Trigonal VTaCS2 from first principles

This crystal was derived from VTaCSe2 (P3m1) by replacing Se by S.

Structure relaxed by r2SCAN+D3(BJ) in our DFT code. Also run on that structure: RPA@r2SCAN (VASP). Relaxed separately: the hybrid HSE06+D3(BJ) (our DFT code) and rVV10 (our DFT code).

Computing times, on virtual CPUs of a shared AMD EPYC server
Method | k-points | One run
r2SCAN+D3(BJ) (our DFT code) | 14×14×5 | 51 s on 1 CPU
r2SCAN+D3(BJ) (VASP) | 14×14×5 | not given
rVV10 (our DFT code) | 14×14×5 | 37 s on 1 CPU
mBEEF (VASP) | 14×14×5 | not given
r2SCAN+rVV10 (our DFT code) | 14×14×5 | 45 s on 1 CPU
HSE06+D3(BJ) (our DFT code) | 11×11×4 | 90 s on 2 CPUs
RPA@r2SCAN (VASP) | n/a | not given
PBEsol+DMFT (w2dynamics) | 16×16×6 | not given
One run is the wall time to compute the 5-atom cell from scratch, at fixed geometry with those k-points, plus any analysis of its bands, orbitals and charges, which differs between methods. The RPA's time for a cell covers about twenty starts of its program, on the primitive cell and several k-meshes, which count as one run. DMFT's k-points and times are for primitive cells, which can have fewer atoms, and one run covers its bands and all the iterations of its loop.

The formation energy's elemental references include diamond-cubic C and the S8 molecule. The RPA's numerical error is about 5 meV per atom in a crystal with a clear gap and 15 in one without, or at times three times that, so it doesn't resolve smaller differences. HSE06+D3(BJ) (our DFT code): In tests on layered crystals, this functional made a layer's own lattice about 1% too small, and put the layers about 3% too close. HSE06+D3(BJ) tends to make a metal's bands too wide and its moments too large, so a GGA is often nearer to measurement. The density of states is a broadened average over interpolated bands, and can be 20% or more from the value at the Fermi level itself.

The crystal is trigonal (P3m1). Its primitive cell in POSCAR format:
VTaCS2
1.0
3.1716 0 0
-1.5858 2.7466 0
0 0 8.4216
C V S Ta
1 1 2 1
Direct
0.6667 0.3333 0.1235
0.3333 0.6667 0.2493
0 0 0.429
0.3333 0.6667 0.7851
0 0 0.9807

Property | r2SCAN+D3(BJ) | HSE06+D3(BJ) | rVV10 | RPA@r2SCAN
Formation energy (eV/atom) | −1.011 | −1.001 | −0.881 | −0.968
Volume per atom (Å³) | 14.67 | 13.78 | 15.23 | n/a
Bulk modulus (GPa) | n/a | 100 | n/a | n/a
Density of states at E_F (states/eV per atom) | 0.29 | 0.23 | 0.31 | n/a
Shear modulus (GPa) | n/a | 71 | n/a | n/a
Highest phonon at Γ (cm⁻¹) | n/a | 625 | 567 | n/a

It has no band gap in r2SCAN+D3(BJ), and the states at the Fermi level are mainly V d, S p and Ta d. It has none in HSE06+D3(BJ) either. Dynamical mean-field theory (PBEsol+DMFT in w2dynamics; U = 4.9 eV and J = 0.64 eV on V d; a static U of 3 eV on S p) describes the paramagnet at 600 K. Such results depend on U and J, and some true Mott insulators stay metals. The paramagnet is a Fermi liquid. It has a mass enhancement of 1.1 and no large unscreened d moment.

At 0 K, rVV10 finds no imaginary vibration at the zone centre.